Relaxed structures: GdPtP

The outermost plane of Gd on both faces of a (11-20) film of GdPtP was replaced by Y, La or Er. The film has 15 atoms in its cell. They relaxed, at the in-plane lattice that an earlier step gave it.

A (11-20) film of GdPtP, about 10 Å thick, spin-polarized, relaxed in PBEsol (VASP):
15
Lattice="3.8761 0 0 0 7.1128 0 0 0 21.2135" pbc="T T F"
P 1.938 5.772 6.375
Gd 0 3.591 6.64
Pt 1.938 1.03 6.669
Gd 0 0.03 8.515
P 1.938 2.448 8.554
Pt 1.938 4.829 8.574
Pt 1.938 1.244 10.607
Gd 0 3.614 10.607
P 1.938 5.977 10.607
Pt 1.938 4.829 12.639
Gd 0 0.03 12.698
P 1.938 2.448 12.659
Pt 1.938 1.03 14.545
Gd 0 3.591 14.573
P 1.938 5.772 14.839

A (11-20) film of GdPtP, about 10 Å thick, spin-polarized, relaxed in PBEsol+U+D3(BJ) (our DFT code):
15
Lattice="3.8761 0 0 0 7.1128 0 0 0 21.2135" pbc="T T F"
P 1.938 5.785 6.412
Pt 1.938 1.038 6.706
Gd 0 3.586 6.689
Gd 0 0.022 8.554
P 1.938 2.448 8.579
Pt 1.938 4.822 8.597
Pt 1.938 1.239 10.607
Gd 0 3.613 10.607
P 1.938 5.978 10.607
P 1.938 2.448 12.635
Pt 1.938 4.822 12.617
Gd 0 0.022 12.66
Pt 1.938 1.038 14.508
Gd 0 3.586 14.525
P 1.938 5.785 14.802

A (11-20) film of GdPtP, about 10 Å thick, spin-polarized, relaxed in r2SCAN (our DFT code):
15
Lattice="3.8761 0 0 0 7.1128 0 0 0 21.2135" pbc="T T F"
P 1.938 5.757 6.33
Pt 1.938 1.035 6.619
Gd 0 3.603 6.584
Gd 0 0.026 8.481
P 1.938 2.444 8.524
Pt 1.938 4.833 8.562
Pt 1.938 1.252 10.607
Gd 0 3.612 10.607
P 1.938 5.976 10.607
Gd 0 0.026 12.732
P 1.938 2.444 12.689
Pt 1.938 4.833 12.651
Pt 1.938 1.035 14.595
Gd 0 3.603 14.63
P 1.938 5.757 14.884

A (11-20) film of GdPtP, about 10 Å thick, with Y for the outermost Gd, spin-polarized, relaxed in PBEsol (VASP):
15
Lattice="3.8761 0 0 0 7.1128 0 0 0 21.4619" pbc="T T F"
P 1.938 5.758 6.505
Pt 1.938 1.034 6.783
Y 0 3.607 6.809
Gd 0 0.03 8.627
P 1.938 2.446 8.672
Pt 1.938 4.829 8.71
Pt 1.938 1.242 10.731
Gd 0 3.606 10.731
P 1.938 5.978 10.731
Gd 0 0.03 12.835
P 1.938 2.446 12.79
Pt 1.938 4.829 12.752
Pt 1.938 1.034 14.679
Y 0 3.607 14.653
P 1.938 5.758 14.957

A (11-20) film of GdPtP, about 10 Å thick, with Y for the outermost Gd, spin-polarized, relaxed in PBEsol+U+D3(BJ) (our DFT code):
15
Lattice="3.8761 0 0 0 7.1128 0 0 0 21.4619" pbc="T T F"
P 1.938 5.772 6.542
Pt 1.938 1.042 6.821
Y 0 3.603 6.846
Gd 0 0.024 8.668
P 1.938 2.447 8.695
Pt 1.938 4.819 8.728
Pt 1.938 1.238 10.731
Gd 0 3.603 10.731
P 1.938 5.978 10.731
Pt 1.938 4.819 12.734
Gd 0 0.024 12.794
P 1.938 2.447 12.767
Pt 1.938 1.042 14.64
Y 0 3.603 14.616
P 1.938 5.772 14.92

A (11-20) film of GdPtP, about 10 Å thick, with Y for the outermost Gd, spin-polarized, relaxed in r2SCAN (our DFT code):
15
Lattice="3.8761 0 0 0 7.1128 0 0 0 21.4619" pbc="T T F"
P 1.938 5.742 6.463
Pt 1.938 1.04 6.732
Y 0 3.618 6.744
Gd 0 0.029 8.594
P 1.938 2.444 8.64
Pt 1.938 4.832 8.698
Pt 1.938 1.249 10.731
Gd 0 3.599 10.731
P 1.938 5.976 10.731
P 1.938 2.444 12.822
Pt 1.938 4.832 12.764
Gd 0 0.029 12.868
Pt 1.938 1.04 14.73
Y 0 3.618 14.718
P 1.938 5.742 14.999

A (11-20) film of GdPtP, about 10 Å thick, with La for the outermost Gd, spin-polarized, relaxed in PBEsol (VASP):
15
Lattice="3.8761 0 0 0 7.1128 0 0 0 21.4619" pbc="T T F"
P 1.938 5.815 6.482
La 0 3.531 6.61
Pt 1.938 1.032 6.811
Gd 0 0.02 8.668
P 1.938 2.459 8.701
Pt 1.938 4.833 8.674
Pt 1.938 1.246 10.731
Gd 0 3.629 10.731
P 1.938 5.975 10.731
Gd 0 0.02 12.794
P 1.938 2.459 12.76
Pt 1.938 4.833 12.788
Pt 1.938 1.032 14.651
La 0 3.531 14.852
P 1.938 5.815 14.98

A (11-20) film of GdPtP, about 10 Å thick, with La for the outermost Gd, spin-polarized, relaxed in PBEsol+U+D3(BJ) (our DFT code):
15
Lattice="3.8761 0 0 0 7.1128 0 0 0 21.4619" pbc="T T F"
P 1.938 5.828 6.524
La 0 3.537 6.652
Pt 1.938 1.042 6.849
Gd 0 0.013 8.702
P 1.938 2.458 8.726
Pt 1.938 4.821 8.697
Pt 1.938 1.236 10.731
Gd 0 3.624 10.731
P 1.938 5.974 10.731
P 1.938 2.458 12.735
Gd 0 0.013 12.76
Pt 1.938 4.821 12.765
Pt 1.938 1.042 14.613
La 0 3.537 14.81
P 1.938 5.828 14.938

A (11-20) film of GdPtP, about 10 Å thick, with La for the outermost Gd, spin-polarized, relaxed in r2SCAN (our DFT code):
15
Lattice="3.8761 0 0 0 7.1128 0 0 0 21.4619" pbc="T T F"
P 1.938 5.803 6.433
La 0 3.539 6.531
Pt 1.938 1.028 6.766
Gd 0 0.02 8.642
P 1.938 2.457 8.671
Pt 1.938 4.837 8.657
Pt 1.938 1.26 10.731
Gd 0 3.627 10.731
P 1.938 5.978 10.731
Gd 0 0.02 12.82
P 1.938 2.457 12.791
Pt 1.938 4.837 12.805
Pt 1.938 1.028 14.696
La 0 3.539 14.931
P 1.938 5.803 15.029
